Relaxed structures: MnFe2ZnN

In MnFe2ZnN, every Mn atom was replaced by V, Cr or Ni. Each began in the structure of MnFe2ZnN, and the atoms and the lattice relaxed within its symmetry.

MnFe2ZnN (P4/mmm), spin-polarized, relaxed in optB88-vdW (VASP):
{"group": "P4/mmm", "cell": {"a": 3.775, "c": 3.741}, "sites": [["Fe", "2e", 0, 0.5, 0.5], ["Mn", "1a", 0, 0, 0], ["N", "1b", 0, 0, 0.5], ["Zn", "1c", 0.5, 0.5, 0]]}

MnFe2ZnN (P4/mmm), spin-polarized, relaxed in N12 (VASP):
{"group": "P4/mmm", "cell": {"a": 3.715, "c": 3.7}, "sites": [["Fe", "2e", 0, 0.5, 0.5], ["Mn", "1a", 0, 0, 0], ["N", "1b", 0, 0, 0.5], ["Zn", "1c", 0.5, 0.5, 0]]}

VFe2ZnN (P4/mmm), spin-polarized, not the ground state, relaxed in PBEsol (our DFT code):
{"group": "P4/mmm", "cell": {"a": 3.701, "c": 3.828}, "sites": [["Fe", "2e", 0, 0.5, 0.5], ["N", "1b", 0, 0, 0.5], ["V", "1a", 0, 0, 0], ["Zn", "1c", 0.5, 0.5, 0]]}

VFe2ZnN (P4/mmm), spin-polarized, not the ground state, relaxed in optB88-vdW (VASP) (doubtful):
{"group": "P4/mmm", "cell": {"a": 3.777, "c": 3.869}, "sites": [["Fe", "2e", 0, 0.5, 0.5], ["N", "1b", 0, 0, 0.5], ["V", "1a", 0, 0, 0], ["Zn", "1c", 0.5, 0.5, 0]]}

CrFe2ZnN (P4/mmm), spin-polarized, relaxed in optB88-vdW (VASP):
{"group": "P4/mmm", "cell": {"a": 3.806, "c": 3.795}, "sites": [["Cr", "1a", 0, 0, 0], ["Fe", "2e", 0, 0.5, 0.5], ["N", "1b", 0, 0, 0.5], ["Zn", "1c", 0.5, 0.5, 0]]}

NiFe2ZnN (P4/mmm), spin-polarized, relaxed in optB88-vdW (VASP):
{"group": "P4/mmm", "cell": {"a": 3.763, "c": 3.824}, "sites": [["Fe", "2e", 0, 0.5, 0.5], ["N", "1b", 0, 0, 0.5], ["Ni", "1a", 0, 0, 0], ["Zn", "1c", 0.5, 0.5, 0]]}

NiFe2ZnN (P4/mmm), spin-polarized, relaxed in N12 (VASP):
{"group": "P4/mmm", "cell": {"a": 3.689, "c": 3.787}, "sites": [["Fe", "2e", 0, 0.5, 0.5], ["N", "1b", 0, 0, 0.5], ["Ni", "1a", 0, 0, 0], ["Zn", "1c", 0.5, 0.5, 0]]}

NiFe2ZnN (P4/mmm), spin-polarized, relaxed in LDA (CP2K):
{"group": "P4/mmm", "cell": {"a": 3.684, "c": 3.732}, "sites": [["Fe", "2e", 0, 0.5, 0.5], ["N", "1b", 0, 0, 0.5], ["Ni", "1a", 0, 0, 0], ["Zn", "1c", 0.5, 0.5, 0]]}
